Relaxed structures from a DFT study of H on O's site in HfO2 (Pca21)

They can include metastable forms and reference structures, such as a clean host or a free molecule. Learned potentials proposed many of the starting structures, and made any amorphous part.

A periodic cell (HHf64O127, atomic moments summing to 0.7 μB), relaxed in r2SCAN:
192
Lattice="0 10.0601 10.1175 0 10.0601 -10.1175 -10.4923 10.0601 0" pbc="T T T"
O -6.451 15.281 -8.851
O -9.078 19.927 -8.85
O -1.209 10.25 -8.848
O -3.83 14.907 -8.848
O -1.897 12.934 -8.292
O -7.161 17.943 -8.307
Hf -0.171 8.885 -7.583
Hf -2.791 11.237 -7.583
Hf -5.416 13.922 -7.582
Hf -8.043 16.265 -7.584
O -1.411 10.258 -6.321
O -4.036 14.907 -6.32
O -6.662 15.276 -6.323
O -9.286 19.928 -6.32
O -0.709 7.887 -5.777
O -3.316 12.232 -5.773
O -5.949 12.914 -5.778
O -8.575 17.264 -5.777
O -3.322 17.265 -5.77
O -5.951 17.945 -5.777
O -8.556 22.269 -5.755
O -0.663 12.956 -5.747
Hf -2.45 8.89 -5.056
Hf -5.074 11.232 -5.051
Hf -7.694 13.917 -5.05
Hf -10.321 16.267 -5.051
Hf -5.073 16.266 -5.051
Hf -7.696 18.944 -5.053
Hf -10.314 21.297 -5.05
Hf -2.458 13.916 -5.04
O -1.201 5.218 -3.789
O -3.83 9.873 -3.792
O -6.455 10.237 -3.798
O -1.206 10.25 -3.794
O -9.075 14.901 -3.785
O -3.836 14.904 -3.789
O -6.452 15.276 -3.793
O -1.225 15.281 -3.789
O -9.077 19.93 -3.791
O -3.827 19.935 -3.787
O -6.451 20.305 -3.786
O -1.918 7.89 -3.255
O -7.162 12.913 -3.25
O -4.543 12.236 -3.247
O -1.921 12.913 -3.244
O -9.788 17.264 -3.249
O -4.542 17.266 -3.244
O -7.162 17.943 -3.249
O -1.917 17.95 -3.248
O -9.781 22.296 -3.24
O -7.151 22.967 -3.209
Hf -0.169 3.86 -2.514
Hf -2.791 6.212 -2.521
Hf -5.418 8.886 -2.519
Hf -0.176 8.887 -2.527
Hf -8.045 11.239 -2.515
Hf -2.801 11.233 -2.519
Hf -5.424 13.917 -2.516
Hf -0.182 13.921 -2.543
Hf -8.042 16.266 -2.521
Hf -2.796 16.269 -2.522
Hf -5.423 18.941 -2.512
Hf -8.048 21.278 -2.51
O -1.419 5.217 -1.264
O -4.044 9.879 -1.261
O -6.666 10.247 -1.265
O -1.42 10.251 -1.266
O -4.042 14.907 -1.261
O -6.667 15.277 -1.263
O -1.416 15.281 -1.263
O -9.294 19.936 -1.259
O -4.043 19.939 -1.26
O -6.67 20.302 -1.251
O -9.283 24.963 -1.305
O -9.286 14.903 -1.231
O -0.706 2.86 -0.71
O -3.333 7.212 -0.717
O -5.951 7.892 -0.712
O -0.722 7.884 -0.736
O -8.574 12.241 -0.71
O -3.333 12.24 -0.716
O -5.962 12.92 -0.713
O -0.705 12.927 -0.724
O -8.575 17.269 -0.737
O -3.333 17.268 -0.715
O -5.957 17.946 -0.707
O -0.708 17.947 -0.713
O -8.573 22.299 -0.713
O -3.327 22.301 -0.709
O -5.943 22.982 -0.701
O -8.575 27.322 -0.731
Hf -2.444 3.865 0.013
Hf -5.076 6.211 0.009
Hf -7.7 8.883 0.003
Hf -2.456 8.893 0.004
Hf -10.315 11.244 0.021
Hf -5.079 11.241 0.011
Hf -7.698 13.926 0.031
Hf -2.451 13.922 0.006
Hf -10.323 16.289 0.009
Hf -5.082 16.261 0.014
Hf -7.71 18.936 0.023
Hf -2.451 18.946 0.01
Hf -10.319 21.31 0.006
Hf -5.071 21.293 0.016
Hf -7.691 23.983 0.002
Hf -10.316 26.323 -0.007
O -9.076 24.968 1.25
O -1.217 5.251 1.267
O -3.833 9.88 1.267
O -6.456 10.245 1.265
O -1.21 10.262 1.259
O -9.091 14.892 1.344
O -3.828 14.907 1.27
O -6.453 15.269 1.265
O -1.205 15.284 1.264
O -3.828 19.936 1.268
O -9.069 19.973 1.265
O -6.447 20.303 1.275
O -9.77 17.355 1.724
O -4.536 7.207 1.815
O -1.922 7.901 1.815
O -9.78 12.232 1.824
O -4.538 12.241 1.813
O -7.156 12.904 1.816
O -1.916 12.923 1.812
O -4.544 17.265 1.816
O -7.177 17.947 1.825
O -1.92 17.95 1.818
O -9.787 22.308 1.818
O -4.53 22.3 1.818
O -7.158 22.979 1.811
O -9.785 27.325 1.805
Hf -0.181 3.888 2.545
Hf -2.796 6.213 2.534
Hf -5.422 8.891 2.535
Hf -0.177 8.915 2.518
Hf -8.047 11.23 2.535
Hf -2.799 11.245 2.536
Hf -5.424 13.923 2.531
Hf -0.176 13.924 2.537
Hf -2.799 16.269 2.54
Hf -5.421 18.942 2.542
Hf -8.037 21.304 2.542
Hf -8.091 16.292 2.579
O -1.412 5.207 3.812
O -4.034 9.87 3.796
O -6.657 10.242 3.798
O -1.415 10.265 3.795
H -9.168 14.741 3.832
O -4.053 14.909 3.801
O -6.697 15.251 3.81
O -1.423 15.279 3.797
O -9.281 19.919 3.8
O -4.039 19.936 3.794
O -6.664 20.303 3.801
O -9.286 24.966 3.793
O -0.712 7.912 4.333
O -3.321 12.233 4.349
O -5.925 12.9 4.344
O -0.702 12.922 4.348
O -3.336 17.269 4.344
O -5.966 17.935 4.342
O -8.574 22.293 4.346
O -8.578 17.207 4.374
Hf -10.365 16.291 5.033
Hf -2.451 8.897 5.066
Hf -5.06 11.218 5.072
Hf -7.632 13.856 5.104
Hf -2.446 13.917 5.072
Hf -5.074 16.266 5.075
Hf -7.698 18.943 5.072
Hf -10.318 21.298 5.068
O -9.088 14.91 6.229
O -1.203 10.249 6.326
O -3.821 14.907 6.332
O -6.441 15.268 6.339
O -9.072 19.937 6.328
O -4.535 12.235 6.877
O -1.913 12.919 6.878
O -9.784 17.275 6.867
O -4.54 17.265 6.875
O -7.159 17.94 6.87
O -9.788 22.297 6.876
Hf -0.17 8.885 7.6
Hf -2.791 11.238 7.602
Hf -5.4 13.919 7.615
Hf -8.055 16.259 7.567
O -1.419 10.248 8.858
O -4.035 14.911 8.863
O -6.665 15.282 8.853
O -9.288 19.938 8.859

A periodic cell (HHf32O63, charge -3), relaxed in r2SCAN:
96
Lattice="10.4923 0 0 5.2462 -10.0601 0 5.2462 0 -10.1175" pbc="T T T"
Hf 10.659 -8.852 -10.052
Hf 15.892 -8.835 -10.076
Hf 18.577 -6.2 -10.061
Hf 15.894 -3.874 -10.101
Hf 8.036 -1.177 -10.103
Hf 13.229 -1.244 -10.018
O 11.887 -5.182 -8.976
O 14.571 -9.922 -8.85
O 17.17 -5.194 -8.87
O 14.533 -4.911 -8.878
O 19.806 -9.879 -8.82
O 9.301 -4.768 -8.843
O 6.685 -0.174 -8.839
O 11.953 -0.078 -8.839
O 11.285 -2.655 -8.57
O 13.908 -7.335 -8.481
O 11.247 -7.856 -8.289
O 16.479 -7.827 -8.301
O 8.619 -7.176 -8.3
O 5.952 -2.865 -8.289
O 8.57 -2.171 -8.298
O 13.812 -2.179 -8.248
Hf 12.925 -8.863 -7.575
Hf 18.232 -8.825 -7.584
Hf 15.516 -6.192 -7.568
Hf 7.724 -3.875 -7.593
Hf 5.047 -1.206 -7.56
Hf 10.335 -1.197 -7.584
Hf 12.784 -3.957 -7.461
Hf 10.523 -6.008 -7.417
H 12.586 -5.972 -6.992
O 6.467 -5.236 -6.351
O 9.074 -9.849 -6.303
O 14.322 -9.842 -6.314
O 9.044 -4.882 -6.305
O 14.403 -4.726 -6.293
O 6.456 -0.216 -6.316
O 11.697 -0.195 -6.317
O 7.154 -7.902 -5.766
O 15.012 -7.207 -5.815
O 7.16 -2.868 -5.774
O 9.751 -2.148 -5.809
O 12.401 -7.952 -5.717
O 9.811 -7.196 -5.696
O 12.394 -2.848 -5.72
O 4.552 -2.116 -5.722
Hf 15.885 -8.899 -5.066
Hf 8.029 -6.218 -5.061
Hf 13.234 -6.168 -5.123
Hf 5.407 -3.859 -5.079
Hf 10.673 -3.906 -5.144
Hf 8.044 -1.171 -5.063
Hf 10.661 -8.899 -5.039
Hf 13.272 -1.164 -5.04
O 9.263 -9.861 -3.772
O 14.519 -9.868 -3.777
O 6.614 -5.223 -3.843
O 11.871 -5.198 -3.811
O 9.231 -4.853 -3.808
O 14.492 -4.827 -3.793
O 6.653 -0.195 -3.769
O 11.885 -0.179 -3.784
O 5.924 -7.874 -3.274
O 5.926 -2.853 -3.261
O 8.565 -2.175 -3.264
O 11.171 -7.898 -3.219
O 8.536 -7.2 -3.233
O 13.783 -7.21 -3.222
O 11.195 -2.831 -3.177
O 3.305 -2.153 -3.231
Hf 5.018 -6.204 -2.556
Hf 10.31 -6.185 -2.561
Hf 7.68 -3.869 -2.582
Hf 7.662 -8.88 -2.515
Hf 12.926 -8.881 -2.484
Hf 12.899 -3.849 -2.534
Hf 5.058 -1.168 -2.515
Hf 10.28 -1.187 -2.486
O 9.022 -9.864 -1.251
O 6.443 -5.221 -1.34
O 11.676 -5.207 -1.278
O 3.814 -4.847 -1.264
O 9.064 -4.822 -1.284
O 14.25 -9.909 -1.22
O 1.159 -0.172 -1.241
O 6.375 -0.158 -1.229
O 9.791 -7.195 -0.789
O 7.16 -2.843 -0.83
O 4.5 -2.177 -0.76
O 7.14 -7.876 -0.739
O 12.411 -7.861 -0.688
O 4.538 -7.216 -0.742
O 1.904 -2.857 -0.688
O 9.77 -2.179 -0.672
Hf 8.044 -6.194 -0.026
Hf 5.425 -3.852 -0.042

A periodic cell (HHf64O127, charge -3), relaxed in r2SCAN:
192
Lattice="0 10.0601 10.1175 0 10.0601 -10.1175 -10.4923 10.0601 0" pbc="T T T"
O -1.182 10.24 -8.852
O -3.822 14.902 -8.858
O -6.442 15.279 -8.861
O -9.048 19.942 -8.836
O -1.892 12.913 -8.318
O -7.155 17.934 -8.304
Hf -0.164 8.89 -7.583
Hf -2.764 11.266 -7.599
Hf -5.404 13.923 -7.594
Hf -8.037 16.263 -7.594
O -1.411 10.248 -6.327
O -4.042 14.904 -6.331
O -1.446 15.237 -6.299
O -6.659 15.276 -6.342
O -9.283 19.899 -6.315
O -0.712 7.885 -5.789
O -3.322 12.226 -5.787
O -5.945 12.912 -5.793
O -8.569 17.256 -5.786
O -3.324 17.265 -5.776
O -5.95 17.939 -5.789
O -0.677 12.915 -5.69
O -8.568 22.219 -5.706
Hf -2.457 8.887 -5.066
Hf -5.069 11.222 -5.071
Hf -7.691 13.914 -5.076
Hf -10.323 16.263 -5.075
Hf -5.06 16.27 -5.067
Hf -7.697 18.952 -5.062
Hf -2.442 13.898 -5.044
Hf -10.317 21.284 -5.037
O -1.21 5.217 -3.808
O -3.835 9.867 -3.796
O -1.219 10.235 -3.788
O -6.448 10.262 -3.787
O -9.082 14.899 -3.843
O -3.837 14.906 -3.804
O -6.453 15.275 -3.825
O -1.237 15.268 -3.787
O -9.068 19.918 -3.779
O -3.83 19.939 -3.794
O -6.451 20.305 -3.788
O -9.093 24.974 -3.806
O -1.93 7.874 -3.271
O -4.533 12.24 -3.278
O -7.168 12.92 -3.277
O -9.795 17.265 -3.292
O -7.15 17.935 -3.28
O -1.929 12.912 -3.215
O -4.542 17.264 -3.249
O -1.919 17.957 -3.244
O -9.803 22.273 -3.205
O -7.173 22.97 -3.214
Hf -5.412 13.92 -2.556
Hf -8.045 16.255 -2.572
Hf -0.179 3.854 -2.546
Hf -2.804 6.197 -2.522
Hf -5.422 8.887 -2.52
Hf -0.176 8.879 -2.527
Hf -8.047 11.242 -2.526
Hf -2.808 11.23 -2.518
Hf -0.173 13.927 -2.546
Hf -2.786 16.266 -2.54
Hf -5.438 18.94 -2.509
Hf -8.041 21.293 -2.506
O -1.422 5.201 -1.275
O -4.06 9.889 -1.256
O -6.678 10.248 -1.26
O -1.435 10.255 -1.263
O -9.284 14.91 -1.34
O -4.034 14.9 -1.277
O -6.655 15.286 -1.296
O -1.412 15.29 -1.265
O -9.328 19.939 -1.254
O -4.058 19.938 -1.267
O -9.286 24.964 -1.274
O -6.694 20.273 -1.24
O -0.697 2.848 -0.752
O -0.745 7.875 -0.776
O -8.576 12.252 -0.754
O -5.936 12.903 -0.807
O -8.574 17.274 -0.837
O -3.334 7.212 -0.724
O -5.947 7.889 -0.712
O -3.326 12.239 -0.719
O -0.699 12.935 -0.71
O -3.326 17.268 -0.722
O -5.953 17.932 -0.703
O -0.701 17.952 -0.703
O -8.571 22.301 -0.707
O -3.328 22.302 -0.716
O -5.953 22.971 -0.713
O -8.562 27.316 -0.69
Hf -5.066 6.2 -0.007
Hf -7.691 8.888 0.01
Hf -2.448 8.89 0.003
Hf -5.091 11.262 0.023
Hf -7.68 13.931 -0.018
Hf -2.444 13.919 -0.004
Hf -5.079 16.248 0.008
Hf -10.31 16.265 -0.029
Hf -2.45 18.949 0.004
Hf -10.314 21.306 0.006
Hf -5.078 21.285 0.011
Hf -7.693 23.983 -0.007
Hf -10.313 26.328 -0.007
Hf -2.399 3.838 0.056
Hf -10.294 11.285 0.056
Hf -7.734 18.865 0.083
O -9.088 14.938 1.143
O -6.433 15.21 1.235
O -9.068 24.971 1.249
O -1.196 5.287 1.273
O -3.812 9.882 1.267
O -6.421 10.203 1.262
O -1.186 10.242 1.262
O -3.81 14.912 1.255
O -1.196 15.282 1.259
O -3.81 19.945 1.256
O -9.04 20.022 1.257
O -6.429 20.307 1.284
O -7.066 12.798 1.642
O -9.699 17.457 1.559
O -4.524 7.198 1.805
O -1.919 7.899 1.807
O -9.726 12.262 1.825
O -4.504 12.253 1.797
O -1.906 12.918 1.805
O -4.535 17.258 1.808
O -1.915 17.947 1.81
O -9.78 22.321 1.817
O -4.538 22.299 1.81
O -7.157 22.989 1.806
O -9.785 27.325 1.813
O -7.163 17.939 1.855
Hf -2.755 6.187 2.522
Hf -5.403 8.873 2.531
Hf -0.164 8.862 2.529
Hf -2.789 11.24 2.53
Hf -8.045 11.269 2.548
Hf -5.449 13.917 2.542
Hf -0.17 13.922 2.525
Hf -2.794 16.263 2.526
Hf -5.435 18.923 2.545
Hf -8.024 21.307 2.533
Hf -10.441 14.117 2.72
Hf -8.18 16.164 2.655
H -8.421 14.153 3.145
O -4.033 9.875 3.789
O -6.649 10.233 3.795
O -1.412 10.288 3.799
O -4.009 14.885 3.785
O -1.409 15.284 3.785
O -6.571 15.375 3.823
O -9.277 19.928 3.789
O -4.032 19.93 3.791
O -6.659 20.322 3.802
O -9.282 24.965 3.768
O -0.731 7.91 4.303
O -3.333 12.234 4.338
O -5.968 12.891 4.287
O -0.703 12.928 4.338
O -3.329 17.262 4.327
O -8.578 22.298 4.335
O -8.572 17.258 4.403
O -5.922 17.995 4.392
Hf -7.733 13.944 5.001
Hf -10.3 16.214 4.981
Hf -2.429 8.888 5.059
Hf -5.079 11.232 5.061
Hf -2.455 13.92 5.052
Hf -5.076 16.259 5.055
Hf -7.691 18.944 5.076
Hf -10.321 21.289 5.051
O -1.199 10.253 6.323
O -3.835 14.906 6.312
O -6.465 15.284 6.329
O -9.075 19.944 6.325
O -9.788 22.3 6.85
O -4.547 12.244 6.858
O -1.928 12.911 6.853
O -9.767 17.288 6.934
O -4.546 17.264 6.887
O -7.158 17.968 6.893
Hf -0.168 8.887 7.605
Hf -2.802 11.236 7.597
Hf -5.445 13.917 7.587
Hf -8.063 16.269 7.57
O -4.054 14.912 8.844
O -1.439 10.246 8.856
O -6.669 15.281 8.854
O -9.294 19.948 8.872

A periodic cell (HHf64O127, charge -3), relaxed in r2SCAN:
192
Lattice="0 10.0601 10.1175 0 10.0601 -10.1175 -10.4923 10.0601 0" pbc="T T T"
O -1.183 10.248 -8.853
O -3.823 14.905 -8.859
O -6.443 15.282 -8.864
O -9.049 19.95 -8.838
O -1.889 12.929 -8.309
O -7.156 17.934 -8.304
Hf -0.166 8.895 -7.584
Hf -2.767 11.269 -7.601
Hf -5.406 13.927 -7.595
Hf -8.039 16.267 -7.596
O -1.408 10.261 -6.328
O -4.045 14.91 -6.333
O -1.449 15.237 -6.304
O -6.661 15.28 -6.344
O -9.284 19.904 -6.315
O -0.713 7.892 -5.792
O -3.318 12.232 -5.791
O -5.945 12.918 -5.795
O -8.571 17.261 -5.787
O -3.327 17.27 -5.78
O -5.952 17.944 -5.789
O -0.661 12.941 -5.695
O -8.567 22.226 -5.711
Hf -2.455 8.897 -5.068
Hf -5.07 11.225 -5.073
Hf -7.693 13.918 -5.079
Hf -10.325 16.269 -5.076
Hf -5.064 16.275 -5.068
Hf -7.699 18.957 -5.064
Hf -2.447 13.903 -5.043
Hf -10.314 21.296 -5.037
O -1.211 5.22 -3.809
O -3.835 9.873 -3.795
O -1.218 10.241 -3.79
O -6.446 10.269 -3.783
O -9.085 14.902 -3.844
O -3.84 14.912 -3.807
O -6.456 15.28 -3.828
O -1.243 15.275 -3.79
O -9.069 19.924 -3.782
O -3.832 19.942 -3.794
O -6.452 20.307 -3.786
O -9.107 24.967 -3.82
O -1.932 7.878 -3.275
O -4.531 12.248 -3.286
O -7.171 12.925 -3.283
O -9.797 17.271 -3.293
O -4.545 17.268 -3.252
O -7.153 17.939 -3.282
O -1.928 12.913 -3.223
O -1.922 17.962 -3.243
O -9.806 22.274 -3.204
O -7.173 22.973 -3.205
Hf -5.415 13.925 -2.561
Hf -0.175 13.931 -2.55
Hf -8.047 16.26 -2.576
Hf -0.181 3.857 -2.547
Hf -2.805 6.203 -2.523
Hf -5.425 8.893 -2.517
Hf -0.179 8.885 -2.529
Hf -8.047 11.246 -2.529
Hf -2.812 11.236 -2.516
Hf -2.79 16.271 -2.541
Hf -5.442 18.942 -2.507
Hf -8.042 21.297 -2.503
O -1.426 5.203 -1.277
O -4.069 9.899 -1.252
O -6.688 10.248 -1.259
O -1.442 10.257 -1.263
O -9.285 14.915 -1.339
O -4.038 14.905 -1.28
O -6.657 15.289 -1.3
O -1.415 15.293 -1.266
O -9.334 19.943 -1.255
O -4.06 19.941 -1.267
O -9.288 24.968 -1.279
O -6.697 20.274 -1.236
O -0.749 7.877 -0.78
O -8.585 12.257 -0.763
O -5.941 12.903 -0.822
O -8.575 17.275 -0.84
O -0.701 2.853 -0.749
O -3.334 7.216 -0.723
O -5.949 7.89 -0.713
O -3.331 12.247 -0.72
O -0.702 12.936 -0.714
O -3.329 17.271 -0.723
O -5.954 17.934 -0.701
O -0.704 17.953 -0.706
O -8.572 22.303 -0.705
O -3.328 22.302 -0.713
O -5.952 22.974 -0.711
O -8.564 27.317 -0.698
Hf -2.409 3.844 0.045
Hf -5.069 6.202 -0.01
Hf -7.693 8.888 0.011
Hf -2.451 8.896 0.005
Hf -10.297 11.282 0.045
Hf -5.099 11.277 0.035
Hf -7.683 13.932 -0.025
Hf -2.447 13.924 -0.004
Hf -5.082 16.247 0.01
Hf -10.309 16.274 -0.034
Hf -2.452 18.951 0.003
Hf -10.316 21.309 0.006
Hf -5.081 21.285 0.012
Hf -7.693 23.986 -0.009
Hf -10.313 26.331 -0.01
Hf -7.736 18.859 0.095
O -9.106 14.917 1.149
O -6.446 15.206 1.231
O -9.069 24.975 1.246
O -1.2 5.286 1.268
O -3.806 9.889 1.272
O -6.415 10.193 1.26
O -1.183 10.241 1.263
O -3.813 14.921 1.251
O -1.197 15.286 1.258
O -3.81 19.948 1.256
O -9.04 20.023 1.259
O -6.429 20.306 1.287
O -7.053 12.771 1.608
O -9.695 17.458 1.551
O -4.524 7.202 1.801
O -1.917 7.898 1.808
O -9.732 12.267 1.823
O -4.502 12.26 1.802
O -1.905 12.921 1.802
O -4.535 17.26 1.808
O -1.915 17.952 1.808
O -9.781 22.324 1.816
O -4.536 22.304 1.809
O -7.157 22.991 1.804
O -9.785 27.332 1.808
O -7.159 17.935 1.862
Hf -2.763 6.192 2.522
Hf -5.402 8.876 2.531
Hf -0.161 8.86 2.53
Hf -2.788 11.247 2.535
Hf -8.048 11.274 2.549
Hf -0.17 13.925 2.523
Hf -2.794 16.264 2.524
Hf -8.025 21.31 2.534
Hf -5.467 13.924 2.553
Hf -5.437 18.922 2.55
Hf -10.484 14.104 2.673
Hf -8.192 16.143 2.669
H -8.36 14.137 3.127
O -4.034 9.876 3.79
O -6.651 10.24 3.793
O -1.412 10.287 3.799
O -3.998 14.883 3.782
O -1.405 15.29 3.784
O -6.545 15.401 3.822
O -9.279 19.935 3.787
O -4.027 19.939 3.788
O -6.659 20.329 3.804
O -9.282 24.969 3.767
O -0.73 7.912 4.31
O -3.33 12.233 4.345
O -5.962 12.897 4.292
O -0.706 12.931 4.334
O -3.327 17.269 4.324
O -8.58 22.303 4.333
O -8.577 17.273 4.396
O -5.915 18.01 4.402
Hf -7.72 13.955 4.989
Hf -10.299 16.212 4.971
Hf -10.323 21.292 5.049
Hf -2.432 8.892 5.059
Hf -5.079 11.231 5.063
Hf -2.455 13.925 5.051
Hf -5.068 16.267 5.054
Hf -7.69 18.945 5.077
O -1.201 10.257 6.323
O -3.837 14.912 6.312
O -6.469 15.287 6.325
O -9.076 19.947 6.324
O -9.792 22.304 6.848
O -4.548 12.247 6.86
O -1.93 12.915 6.857
O -9.769 17.289 6.924
O -4.546 17.269 6.893
O -7.161 17.97 6.896
Hf -0.17 8.888 7.601
Hf -2.804 11.24 7.596
Hf -5.449 13.919 7.585
Hf -8.067 16.268 7.562
O -4.052 14.912 8.846
O -1.439 10.251 8.856
O -6.67 15.284 8.851
O -9.3 19.949 8.869

A periodic cell (HHf32O63, charge -3), relaxed in r2SCAN:
96
Lattice="10.4923 0 0 5.2462 -10.0601 0 5.2462 0 -10.1175" pbc="T T T"
Hf 10.671 -8.879 -10.081
Hf 13.319 -6.177 -10.059
Hf 10.662 -3.816 -10.109
Hf 15.948 -3.844 -10.08
Hf 13.304 -1.219 -10.061
Hf 18.571 -6.165 -10.032
O 14.52 -9.811 -8.893
O 6.665 -0.168 -8.883
O 11.927 -0.096 -8.88
O 19.792 -9.86 -8.82
O 11.908 -5.19 -8.819
O 17.219 -5.157 -8.816
O 14.582 -4.871 -8.84
O 9.336 -4.767 -8.786
O 11.251 -2.708 -8.463
O 8.539 -2.114 -8.506
O 11.237 -7.861 -8.261
O 16.466 -7.831 -8.293
O 8.616 -7.167 -8.255
O 13.857 -7.211 -8.293
O 5.975 -2.841 -8.24
O 13.791 -2.162 -8.232
Hf 10.29 -1.129 -7.706
Hf 12.917 -8.876 -7.569
Hf 18.217 -8.847 -7.592
Hf 15.593 -6.161 -7.555
Hf 5.064 -1.175 -7.563
Hf 7.812 -3.699 -7.47
Hf 10.404 -6.062 -7.44
Hf 12.79 -3.881 -7.422
H 12.206 -5.787 -6.565
O 6.446 -0.171 -6.366
O 11.718 -0.244 -6.362
O 14.394 -9.884 -6.327
O 9.085 -9.834 -6.31
O 6.435 -5.194 -6.287
O 8.994 -4.933 -6.257
O 14.326 -4.796 -6.253
O 9.473 -2.447 -6.317
O 7.181 -7.92 -5.761
O 15.072 -7.218 -5.751
O 12.49 -7.993 -5.663
O 9.879 -7.16 -5.675
O 7.127 -2.839 -5.66
O 12.354 -2.841 -5.674
O 4.52 -2.142 -5.737
Hf 13.284 -1.135 -5.052
Hf 15.906 -8.988 -5.046
Hf 10.706 -8.912 -5.04
Hf 13.369 -6.262 -5.013
Hf 8.011 -6.225 -5.025
Hf 5.405 -3.842 -5.029
Hf 10.525 -3.635 -5.035
Hf 8.237 -1.202 -4.97
O 11.872 -5.232 -3.921
O 9.28 -9.858 -3.801
O 6.633 -5.235 -3.77
O 9.231 -4.801 -3.767
O 14.526 -4.845 -3.753
O 6.649 -0.213 -3.795
O 11.937 -0.129 -3.782
O 14.432 -9.685 -3.716
O 5.95 -7.862 -3.228
O 11.188 -7.893 -3.192
O 8.576 -7.173 -3.215
O 5.906 -2.892 -3.194
O 3.304 -2.156 -3.241
O 13.8 -7.15 -3.137
O 11.194 -2.934 -3.089
O 8.493 -2.152 -3.125
Hf 10.331 -6.155 -2.562
Hf 10.292 -1.18 -2.62
Hf 12.927 -8.89 -2.483
Hf 7.692 -8.842 -2.502
Hf 5.069 -6.204 -2.481
Hf 7.676 -3.878 -2.498
Hf 12.922 -3.878 -2.548
Hf 5.087 -1.158 -2.546
O 9.095 -9.829 -1.297
O 11.719 -5.23 -1.28
O 1.202 -0.153 -1.294
O 6.44 -0.163 -1.262
O 14.312 -9.879 -1.217
O 6.465 -5.217 -1.229
O 3.836 -4.82 -1.219
O 9.091 -4.826 -1.242
O 4.546 -2.139 -0.765
O 7.182 -7.866 -0.687
O 12.44 -7.854 -0.651
O 4.569 -7.181 -0.667
O 9.799 -7.17 -0.727
O 1.929 -2.86 -0.722
O 7.17 -2.855 -0.728
O 9.797 -2.174 -0.64
Hf 2.768 -1.141 -0.091
Hf 10.684 -8.833 -0.005

A periodic cell (HHf32O63, charge +1), relaxed in HSE06:
96
Lattice="10.4923 0 0 5.2462 -10.0601 0 5.2462 0 -10.1175" pbc="T T T"
Hf 15.904 -8.881 -10.109
Hf 13.287 -6.204 -10.09
Hf 10.652 -3.842 -10.087
O 14.519 -9.873 -8.858
O 19.771 -9.871 -8.851
O 17.14 -5.223 -8.862
O 9.262 -4.845 -8.856
O 6.656 -0.193 -8.852
O 11.896 -0.19 -8.853
O 14.529 -4.83 -8.844
O 11.9 -5.235 -8.745
O 11.197 -7.898 -8.315
O 16.449 -7.891 -8.302
O 8.576 -7.197 -8.306
O 13.839 -7.215 -8.32
O 5.956 -2.854 -8.325
O 11.198 -2.858 -8.287
O 8.58 -2.176 -8.31
O 13.826 -2.158 -8.315
Hf 12.946 -8.887 -7.597
Hf 18.188 -8.899 -7.582
Hf 10.268 -6.238 -7.616
Hf 15.559 -6.209 -7.58
Hf 7.686 -3.852 -7.588
Hf 12.972 -3.806 -7.593
Hf 5.093 -1.163 -7.589
Hf 10.312 -1.159 -7.591
O 9.089 -9.878 -6.32
O 14.325 -9.858 -6.323
O 6.435 -5.203 -6.313
H 11.599 -5.131 -6.348
O 14.224 -4.914 -6.313
O 9.102 -4.831 -6.321
O 6.458 -0.167 -6.316
O 11.72 -0.207 -6.324
O 7.185 -7.896 -5.775
O 12.387 -7.826 -5.821
O 9.81 -7.166 -5.786
O 15.069 -7.223 -5.763
O 7.16 -2.852 -5.78
O 12.39 -2.917 -5.775
O 4.52 -2.204 -5.809
O 9.785 -2.137 -5.768
Hf 10.655 -8.878 -5.053
Hf 8.032 -1.162 -5.052
Hf 13.29 -1.189 -5.06
Hf 15.933 -8.911 -5.045
Hf 13.366 -6.286 -4.966
Hf 8.036 -6.201 -5.046
Hf 5.42 -3.848 -5.029
Hf 10.614 -3.808 -5.03
O 11.908 -5.21 -3.902
O 9.282 -9.889 -3.804
O 14.527 -9.874 -3.791
O 6.678 -5.218 -3.763
O 14.563 -4.866 -3.772
O 9.277 -4.842 -3.78
O 6.653 -0.179 -3.795
O 11.912 -0.202 -3.792
O 11.223 -7.878 -3.265
O 8.592 -7.218 -3.271
O 3.34 -2.192 -3.269
O 8.578 -2.172 -3.252
O 5.964 -7.897 -3.244
O 13.858 -7.216 -3.207
O 5.962 -2.856 -3.249
O 11.191 -2.867 -3.246
Hf 7.705 -8.893 -2.523
Hf 12.942 -8.907 -2.509
Hf 5.122 -6.206 -2.482
Hf 10.314 -6.213 -2.533
Hf 12.953 -3.871 -2.549
Hf 7.71 -3.847 -2.502
Hf 5.076 -1.173 -2.523
Hf 10.325 -1.171 -2.519
O 9.084 -9.881 -1.268
O 14.335 -9.872 -1.263
O 11.714 -5.226 -1.309
O 3.836 -4.84 -1.266
O 9.085 -4.849 -1.254
O 1.217 -0.19 -1.264
O 6.461 -0.188 -1.266
O 6.464 -5.211 -1.207
O 7.163 -7.882 -0.725
O 12.407 -7.893 -0.718
O 4.545 -7.192 -0.692
O 9.779 -7.2 -0.73
O 1.92 -2.869 -0.741
O 7.161 -2.859 -0.697
O 4.542 -2.174 -0.719
O 9.782 -2.174 -0.723
Hf 5.42 -8.89 0.001
Hf 13.276 -6.194 -0.014
Hf 10.667 -3.861 -0.011
Hf 2.788 -1.183 -0.001
Hf 8.039 -1.164 -0.001
